SrNi2Ge (Pmmn)

The starting structure is a calculated one from the Alexandria database (agm002377882).

How was it computed?
VASP relaxed the cell in r2SCAN, with PBE PAW potentials (Ni, Ge_d, Sr_sv), a 500 eV cutoff, Gaussian smearing of 0.1 eV. A copy was also relaxed with PBEsol (VASP) and the machine-learned potential PET-OMat-S.

Computing times, on virtual CPUs of a shared Intel Xeon server
Method | k-points | One run
r2SCAN (VASP) | 9×6×7 | not given
r2SCAN (GPAW) | 9×6×7 | 6.6 min on 8 CPUs
PBEsol (VASP) | 9×6×7 | not given
MS-B86bl (VASP) | 9×6×7 | not given
PET-OMat-S | n/a | under 1 s on 1 CPU
One run is the wall time to compute the 8-atom cell from scratch, at fixed geometry with those k-points, plus any analysis of its bands, orbitals and charges, which differs between methods.

The properties listed below are for a state with no moment on Ni. The density of states is a broadened average over interpolated bands, and can be 20% or more from the value at the Fermi level itself. A review of the runs doubts the density of states, as the average over energy may be far from the value at the Fermi level itself, and can even change the other way.

Where are the atoms?
Orthorhombic, Pmmn (No. 59, origin choice 1), with a = 4.087 Å, b = 6.599 Å, c = 5.654 Å
Ni 4e (0, 0.186, 0.400)
Ge 2b (1/2, 0, 0.391)
Sr 2a (0, 0, 0.880)

What does the calculation predict?
Method | Formation energy (eV/atom) | Volume per atom (Å³) | Bulk modulus (GPa) | Density of states within 0.4 eV of E_F (states/eV per atom)
r2SCAN | −0.432 | 19.06 | n/a | 0.47
PBEsol | −0.439 | 18.70 | n/a | 0.51
PET-OMat-S | −0.411 | 19.34 | 60 | n/a

It has no band gap in r2SCAN, and the states at the Fermi level are mainly Ni d.

What is known of its stability?
At 0 K, PET-OMat-S finds no imaginary vibration in a supercell of 64 atoms.